Relaxed structures: Mg5RhCu

In Mg5RhCu, a fraction x of the Cu atoms was replaced by Hg. Every composition used one cell of 21 atoms with 3 of these sites, and the atoms and the lattice relaxed.

Mg5RhCu (C2/m), relaxed in PBEsol (our DFT code):
{"group": "C2/m", "cell": {"a": 6.408, "b": 6.389, "c": 6.407, "beta": 90.14}, "sites": [["Cu", "2b", 0, 0.5, 0], ["Mg", "2a", 0, 0, 0], ["Mg", "8j", 0.2495, 0.2505, 0.7201], ["Rh", "2c", 0, 0, 0.5]]}

Mg5RhCu (C2/m), relaxed in SOGGA (VASP):
{"group": "C2/m", "cell": {"a": 6.401, "b": 6.385, "c": 6.404, "beta": 90.13}, "sites": [["Cu", "2b", 0, 0.5, 0], ["Mg", "2a", 0, 0, 0], ["Mg", "8j", 0.2495, 0.2505, 0.7202], ["Rh", "2c", 0, 0, 0.5]]}

Mg5RhCu (C2/m), relaxed in HSE06 (our DFT code):
{"group": "C2/m", "cell": {"a": 6.47, "b": 6.443, "c": 6.436, "beta": 90.06}, "sites": [["Cu", "2b", 0, 0.5, 0], ["Mg", "2a", 0, 0, 0], ["Mg", "8j", 0.2496, 0.2503, 0.7179], ["Rh", "2c", 0, 0, 0.5]]}

Mg15Rh3Cu2Hg (C2/m), relaxed in SOGGA (VASP):
{"group": "C2/m", "cell": {"a": 14.436, "b": 6.417, "c": 9.13, "beta": 108.74}, "sites": [["Cu", "4i", 0.167, 0.5, 0.3343], ["Hg", "2a", 0, 0, 0], ["Mg", "2b", 0, 0.5, 0], ["Mg", "4i", 0.1659, 0, 0.3326], ["Mg", "8j", 0.0097, 0.2578, 0.7318], ["Mg", "8j", 0.158, 0.2496, 0.5924], ["Mg", "8j", 0.1815, 0.2597, 0.0788], ["Rh", "2c", 0, 0, 0.5], ["Rh", "4i", 0.1669, 0.5, 0.8324]]}

Mg15Rh3Cu2Hg (C2/m), relaxed in r2SCAN (our DFT code):
{"group": "C2/m", "cell": {"a": 14.46, "b": 6.45, "c": 9.156, "beta": 108.54}, "sites": [["Cu", "4i", 0.167, 0.5, 0.3339], ["Hg", "2a", 0, 0, 0], ["Mg", "2b", 0, 0.5, 0], ["Mg", "4i", 0.1658, 0, 0.3325], ["Mg", "8j", 0.0096, 0.258, 0.7318], ["Mg", "8j", 0.1584, 0.2496, 0.5921], ["Mg", "8j", 0.1814, 0.2598, 0.0792], ["Rh", "2c", 0, 0, 0.5], ["Rh", "4i", 0.1669, 0.5, 0.8324]]}

Mg15Rh3Cu2Hg (C2/m), relaxed in HSE06 (our DFT code):
{"group": "C2/m", "cell": {"a": 14.539, "b": 6.474, "c": 9.194, "beta": 108.57}, "sites": [["Cu", "4i", 0.166, 0.5, 0.3319], ["Hg", "2a", 0, 0, 0], ["Mg", "2b", 0, 0.5, 0], ["Mg", "4i", 0.1648, 0, 0.3301], ["Mg", "8j", 0.0118, 0.2568, 0.7319], ["Mg", "8j", 0.1579, 0.2494, 0.5923], ["Mg", "8j", 0.1815, 0.2588, 0.0764], ["Rh", "2c", 0, 0, 0.5], ["Rh", "4i", 0.1679, 0.5, 0.8314]]}

Mg15Rh3CuHg2 (C2/m), relaxed in SOGGA (VASP):
{"group": "C2/m", "cell": {"a": 14.731, "b": 6.407, "c": 9.227, "beta": 110.12}, "sites": [["Cu", "2d", 0, 0.5, 0.5], ["Hg", "4i", 0.1673, 0, 0.8337], ["Mg", "2c", 0, 0, 0.5], ["Mg", "4i", 0.1675, 0.5, 0.8354], ["Mg", "8j", 0.0127, 0.2578, 0.2446], ["Mg", "8j", 0.1515, 0.2487, 0.0983], ["Mg", "8j", 0.1763, 0.2584, 0.567], ["Rh", "2b", 0, 0.5, 0], ["Rh", "4i", 0.1654, 0, 0.3357]]}

Mg15Rh3CuHg2 (C2/m), relaxed in r2SCAN (our DFT code):
{"group": "C2/m", "cell": {"a": 14.739, "b": 6.441, "c": 9.247, "beta": 109.75}, "sites": [["Cu", "2d", 0, 0.5, 0.5], ["Hg", "4i", 0.1675, 0, 0.8339], ["Mg", "2c", 0, 0, 0.5], ["Mg", "4i", 0.1678, 0.5, 0.8352], ["Mg", "8j", 0.0124, 0.2579, 0.2451], ["Mg", "8j", 0.1516, 0.2489, 0.098], ["Mg", "8j", 0.1758, 0.2585, 0.5667], ["Rh", "2b", 0, 0.5, 0], ["Rh", "4i", 0.1657, 0, 0.3353]]}

Mg15Rh3CuHg2 (C2/m), relaxed in HSE06 (our DFT code):
{"group": "C2/m", "cell": {"a": 14.926, "b": 6.424, "c": 9.319, "beta": 110.59}, "sites": [["Cu", "2d", 0, 0.5, 0.5], ["Hg", "4i", 0.1674, 0, 0.8341], ["Mg", "2c", 0, 0, 0.5], ["Mg", "4i", 0.1674, 0.5, 0.836], ["Mg", "8j", 0.0132, 0.2562, 0.2424], ["Mg", "8j", 0.1507, 0.2488, 0.0996], ["Mg", "8j", 0.178, 0.2568, 0.5672], ["Rh", "2b", 0, 0.5, 0], ["Rh", "4i", 0.1653, 0, 0.3361]]}

Mg5RhHg (C2/m), relaxed in PBEsol (our DFT code):
{"group": "C2/m", "cell": {"a": 6.394, "b": 6.379, "c": 6.85, "beta": 90.09}, "sites": [["Hg", "2b", 0, 0.5, 0], ["Mg", "2a", 0, 0, 0], ["Mg", "8j", 0.2497, 0.2502, 0.7067], ["Rh", "2c", 0, 0, 0.5]]}

Mg5RhHg (C2/m), relaxed in SOGGA (VASP):
{"group": "C2/m", "cell": {"a": 6.388, "b": 6.377, "c": 6.825, "beta": 90.08}, "sites": [["Hg", "2b", 0, 0.5, 0], ["Mg", "2a", 0, 0, 0], ["Mg", "8j", 0.2497, 0.2502, 0.7075], ["Rh", "2c", 0, 0, 0.5]]}

Mg5RhHg (C2/m), relaxed in r2SCAN (our DFT code):
{"group": "C2/m", "cell": {"a": 6.425, "b": 6.416, "c": 6.818, "beta": 90.07}, "sites": [["Hg", "2b", 0, 0.5, 0], ["Mg", "2a", 0, 0, 0], ["Mg", "8j", 0.2498, 0.2502, 0.7082], ["Rh", "2c", 0, 0, 0.5]]}
